Crystal record: Zr3MoW2Si3 (Amm2)

Zr3MoW2Si3 was modelled from Zr3MoRu2Si3 (Amm2; itself made from ZrRuSi by substitution) by replacing Ru by W.

Method
The geometry is from r2SCAN (500 eV cutoff) under symmetry constraints. Values from the hybrid HSE06, PBEsol and the machine-learned potential PET-OMat-S follow a separate relaxation.

Computing times, on virtual CPUs of a shared Intel Xeon server
Method | k-points | One run
r2SCAN | 10×6×6 | 4.2 min on 1 CPU
PBEsol | 10×6×6 | 2.6 min on 1 CPU
r2SCAN+D3(BJ) | 10×6×6 | 2.7 min on 1 CPU
HSE06 | 10×6×6 | 2.2 min on 8 CPUs
HSEsol | 10×6×6 | 2.2 min on 8 CPUs
PET-OMat-S | n/a | under 1 s on 1 CPU
One run is the wall time to compute the 9-atom cell from scratch, at fixed geometry with those k-points, plus any analysis of its bands, orbitals and charges, which differs between methods.

HSE06 tends to make a metal's bands too wide and its moments too large, so a GGA is often nearer to measurement. The density of states is a broadened average over interpolated bands, and can be 20% or more from the value at the Fermi level itself.

Structure
The crystal is orthorhombic (Amm2). Its primitive cell in fractional coordinates:
a, b, c = 3.511, 7.042, 7.042 Å; α, β, γ = 119.89°, 90°, 90°
Si 0.5 0.9982 0.9982
Si 0 0.6667 0.3317
Si 0 0.3317 0.6667
Zr 0.5 0.6013 0.0002
Zr 0.5 0.0002 0.6013
Zr 0.5 0.4002 0.4002
Mo 0 0.7438 0.7438
W 0 0.0015 0.2563
W 0 0.2563 0.0015

Stability
At 0 K, r2SCAN finds no imaginary vibration in a supercell of 144 atoms.

Properties
Property | r2SCAN | HSE06 | PBEsol | PET-OMat-S
Formation energy (eV/atom) | −0.593 | −0.612 | −0.624 | −0.593
Volume per atom (Å³) | 16.77 | 16.62 | 16.44 | 16.90
Bulk modulus (GPa) | n/a | n/a | 197 | 178
Density of states at E_F (states/eV per atom) | 0.96 | 0.68 | 1.00 | n/a
Shear modulus (GPa) | n/a | n/a | 97 | 93
Debye temperature from elasticity (K) | n/a | n/a | 423 | 417
Highest phonon at Γ (cm⁻¹) | n/a | n/a | 421 | 414

It has no band gap in r2SCAN, and the states at the Fermi level are mainly W d, Zr d and Mo d. It has none in HSE06 or HSEsol either.